Trigonal Hf4SnS6Se4 from first principles

This crystal was built from Hf4ZrS6Se4 (P3m1; itself made from HfS2 by substitution) by replacing Zr by Sn.

The geometry is from r2SCAN+D3(BJ) (our DFT code, 500 eV cutoff) under symmetry constraints. Single-point runs followed with the hybrid HSE06+D3(BJ) (our DFT code) and the hybrid HSEsol (our DFT code). Values from rVV10 (our DFT code) follow a separate relaxation.

Computing times, on virtual CPUs of a shared AMD EPYC server
Method | k-points | One run
r2SCAN+D3(BJ) (our DFT code) | 10×10×1 | 2.3 min on 1 CPU
r2SCAN+D3(BJ) (VASP) | 10×10×1 | not given
rVV10 (our DFT code) | 10×10×1 | 74 s on 1 CPU
r2SCAN+D3(BJ)-ATM (our DFT code) | 10×10×1 | 66 s on 1 CPU
HSEsol (our DFT code) | 6×6×1 | 69 s on 4 CPUs
HSE06+D3(BJ) (our DFT code) | 10×10×1 | 97 s on 8 CPUs
One run is the wall time to compute the 15-atom cell from scratch, at fixed geometry with those k-points, plus any analysis of its bands, orbitals and charges, which differs between methods.

The formation energy's elemental references include the S8 molecule. HSEsol is HSE06's screened hybrid on PBEsol in place of PBE.

The crystal is trigonal (P3m1). Its primitive cell in extended XYZ format, in Å:
15
Lattice="3.6875 0 0 -1.8437 3.1934 0 0 0 30.143" pbc="T T T"
S 1.844 1.064 10.634
S 0 2.129 7.623
S 0 2.129 13.454
S 0 2.129 19.506
S 1.844 1.064 28.563
S 0 2.129 25.558
Se 1.844 1.064 4.631
Se 0 2.129 1.491
Se 1.844 1.064 16.515
Se 1.844 1.064 22.566
Sn 0 0 30.023
Hf 0 0 6.239
Hf 0 0 12.046
Hf 0 0 18.121
Hf 0 0 24.173

Sn has 3 S at 2.58 and 3 Se at 2.67 Å.

Band gap (eV): r2SCAN+D3(BJ) gives 0.86, HSE06+D3(BJ) gives 1.24, rVV10 gives 0.49, HSEsol gives 1.17
Formation energy (eV/atom): r2SCAN+D3(BJ) gives −1.510, rVV10 gives −1.304
Volume per atom (Å³): r2SCAN+D3(BJ) gives 23.66, rVV10 gives 24.18
Harmonic-mean electron mass (m_e): r2SCAN+D3(BJ) gives 0.538, HSE06+D3(BJ) gives 0.514, rVV10 gives 0.577
Harmonic-mean hole mass (m_e): r2SCAN+D3(BJ) gives 0.34, HSE06+D3(BJ) gives 0.33, rVV10 gives 0.33

In r2SCAN+D3(BJ) the gap is indirect; the valence edge is mainly Se p and S p.